Crystal record: BaPd3NiC (Pnma)

The starting structure is that of SrPd4B (Pnma), with the Pd on one of its sites replaced by Ni, Sr replaced by Ba, and B replaced by C.

VASP relaxed the atoms and the lattice in PBE, with PBE PAW potentials (C, Ni_pv, Pd, Ba_sv_GW), a 520 eV cutoff, Gaussian smearing of 0.1 eV and 4×5×2 k-points along the computed cell's own vectors. The spins are collinear and spin–orbit coupling is left out, so no moment has an orbital part. An atom's moment is the part within a sphere round it, so the atoms' moments needn't add up to the cell's.

Computing times, on virtual CPUs of a shared Intel Xeon server
Method | k-points | Work | Runs | Total CPU time
PBE (VASP) | 4×5×2 | 1 cell of 24 atoms, relaxed | 5 | 5.3 h
A total includes any relaxation, mostly from another method's geometry, and further runs for band edges, spin states, other properties or references, whose cells and meshes can differ.

The PBE formation energy is against the pure elements, each relaxed by the same method, and has no fitted corrections. In a test on known compounds, such values lay typically 0.05 eV per atom from measured enthalpies, and over 0.18 in one case of ten. It doesn't show whether the crystal is stable against other compounds.

The crystal is orthorhombic, Pnma (No. 62), with a = 6.241 Å, b = 5.643 Å, c = 11.394 Å. These and the sites are of the conventional cell, and the computed one has 24 atoms.

Element | Site | Position | Spin moment in PBE (μB)
C | 4c | 0.1106, 1/4, 0.9404 | 0.00
Ni | 4c | 0.1101, 1/4, 0.7764 | 0.00
Pd | 4c | 0.0594, 3/4, 0.4285 | 0.00
Pd | 8d | 0.1644, 0.5057, 0.0801 | 0.00
Ba | 4c | 0.1840, 1/4, 0.3320 | 0.00

Net spin moment of the 24-atom cell: PBE gives 0.00 μB
Formation energy: PBE gives −0.071 eV/atom
Volume: PBE gives 16.72 Å³ per atom

In PBE the state given has no atom with a moment of 0.1 μB or more, and no gap or one of under 0.1 eV. Its spins started with sizes of 1.5 μB on Ni. The crystal was first relaxed from a start with parallel spins, and two other patterns of signs were then tried at that geometry. Both ended with much the same moments as the first. An order that wasn't tried may lie lower. The relaxation kept the symmetry of the atoms and their starting spins. Any distortions of under 0.02 Å were then averaged out.